Relaxed structures: Pt2Pd5Al

One point defect at a time was put into Pt2Pd5Al: Pd-on-Al antisite; N interstitial. The perfect cell has 32 atoms. Its lattice was held, and the atoms relaxed.

Pt2Pd5Al (Pbam), relaxed in r2SCAN:
{"group": "Pbam", "cell": {"a": 5.487, "b": 10.967, "c": 3.927}, "sites": [["Al", "2c", 0, 0.5, 0], ["Pd", "2a", 0, 0, 0], ["Pd", "4g", 0.0001, 0.7446, 0], ["Pd", "4h", 0.2497, 0.3754, 0.5], ["Pt", "4h", 0.2441, 0.6209, 0.5]]}

Pt2Pd5Al (Pbam), relaxed in PBEsol:
{"group": "Pbam", "cell": {"a": 5.449, "b": 10.91, "c": 3.898}, "sites": [["Al", "2c", 0, 0.5, 0], ["Pd", "2a", 0, 0, 0], ["Pd", "4g", 0.0019, 0.7454, 0], ["Pd", "4h", 0.2473, 0.3761, 0.5], ["Pt", "4h", 0.2475, 0.6224, 0.5]]}

A neutral Pd-on-Al antisite in Pt2Pd5Al (Pbam), 32-atom cell, relaxed in r2SCAN:
{"group": "C2/m", "cell": {"a": 10.973, "b": 7.854, "c": 10.967, "beta": 90.0}, "sites": [["Al", "2d", 0, 0.5, 0.5], ["Al", "4i", 0.2499, 0.5, 0.9996], ["Pd", "2a", 0, 0, 0], ["Pd", "2b", 0, 0.5, 0], ["Pd", "2c", 0, 0, 0.5], ["Pd", "4i", 0.0028, 0.5, 0.745], ["Pd", "4i", 0.0028, 0, 0.7489], ["Pd", "4i", 0.2466, 0.5, 0.4992], ["Pd", "4i", 0.2475, 0, 0.2451], ["Pd", "4i", 0.2478, 0.5, 0.2433], ["Pd", "8j", 0.1227, 0.2521, 0.3749], ["Pd", "8j", 0.1273, 0.2512, 0.8771], ["Pt", "8j", 0.1256, 0.2502, 0.1218], ["Pt", "8j", 0.1264, 0.2516, 0.6238]]}

A neutral Pd-on-Al antisite in Pt2Pd5Al (Pbam), 32-atom cell, relaxed in PBEsol:
{"group": "C2/m", "cell": {"a": 10.899, "b": 7.797, "c": 10.91, "beta": 90.0}, "sites": [["Al", "2d", 0, 0.5, 0.5], ["Al", "4i", 0.2499, 0.5, 0.9996], ["Pd", "2a", 0, 0, 0], ["Pd", "2b", 0, 0.5, 0], ["Pd", "2c", 0, 0, 0.5], ["Pd", "4i", 0.0024, 0, 0.7491], ["Pd", "4i", 0.0026, 0.5, 0.7456], ["Pd", "4i", 0.2468, 0.5, 0.4996], ["Pd", "4i", 0.2478, 0.5, 0.2445], ["Pd", "4i", 0.248, 0, 0.2458], ["Pd", "8j", 0.1228, 0.2517, 0.3753], ["Pd", "8j", 0.1274, 0.2509, 0.8772], ["Pt", "8j", 0.1249, 0.2503, 0.1229], ["Pt", "8j", 0.1264, 0.2508, 0.6243]]}

A neutral N interstitial in Pt2Pd5Al (Pbam), 32-atom cell, relaxed in r2SCAN:
33
Lattice="-5.4867 0 -3.9272 5.4867 0 -3.9272 0 -10.9669 0" pbc="T T T"
Pd -0.026 -8.121 -7.829
Al -0.022 -5.465 -7.818
Pd 1.297 -1.353 -5.959
Pt 1.397 -9.584 -5.908
Pt -1.346 -6.775 -5.855
Pd 1.363 -6.821 -5.876
Pt 1.34 -4.157 -5.903
Pd -1.35 -9.53 -5.832
Pd -1.357 -4.118 -5.831
Pt -1.411 -1.294 -5.836
N 2.795 -1.151 -4.756
Al -2.747 -10.883 -3.963
Pd 0.043 -10.91 -3.938
Pd 5.459 -10.925 -3.921
Pd -2.745 -8.227 -3.897
Pd 2.739 -8.199 -3.911
Pd 0.012 -8.118 -3.9
Pd -2.743 -5.469 -3.903
Al 0.007 -5.468 -3.894
Pd 2.731 -5.481 -3.893
Pd 0.026 -2.8 -3.924
Pd 5.46 -2.787 -3.912
Pd -2.744 -2.685 -3.925
Pd 2.735 -2.809 -3.802
Al 2.737 -10.629 -3.672
Pt -1.264 -1.325 -2.082
Pd -1.381 -9.565 -1.972
Pd -1.377 -4.112 -1.963
Pt 1.36 -9.564 -1.892
Pt -1.347 -6.782 -1.943
Pd 1.36 -6.81 -1.923
Pt 1.32 -4.15 -1.898
Pd 1.397 -1.334 -1.922

A neutral N interstitial in Pt2Pd5Al (Pbam), 32-atom cell, relaxed in PBEsol:
33
Lattice="-5.4494 0 -3.8983 5.4494 0 -3.8983 0 -10.91 0" pbc="T T T"
Pd -0.034 -8.086 -7.767
Al -0.022 -5.434 -7.762
Pt 1.374 -9.523 -5.858
Pt 1.349 -4.119 -5.861
Pd 1.295 -1.339 -5.922
Pd -1.351 -9.488 -5.783
Pt -1.353 -6.755 -5.809
Pd 1.343 -6.777 -5.831
Pd -1.337 -4.103 -5.791
Pt -1.386 -1.304 -5.801
N 2.78 -1.154 -4.723
Pd 0.043 -10.856 -3.909
Pd 5.42 -10.866 -3.893
Al -2.729 -10.834 -3.926
Pd -2.737 -8.179 -3.865
Pd 0.004 -8.084 -3.87
Pd 2.711 -8.146 -3.878
Pd 2.712 -5.452 -3.864
Pd -2.725 -5.441 -3.873
Al 0.008 -5.438 -3.866
Pd 0.033 -2.779 -3.899
Pd 5.433 -2.765 -3.888
Pd -2.715 -2.677 -3.898
Pd 2.725 -2.8 -3.778
Al 2.715 -10.569 -3.652
Pt -1.241 -1.329 -2.063
Pd -1.382 -9.52 -1.954
Pt 1.337 -9.502 -1.878
Pt -1.354 -6.761 -1.929
Pd 1.34 -6.769 -1.907
Pd -1.358 -4.095 -1.949
Pt 1.326 -4.116 -1.885
Pd 1.4 -1.321 -1.91
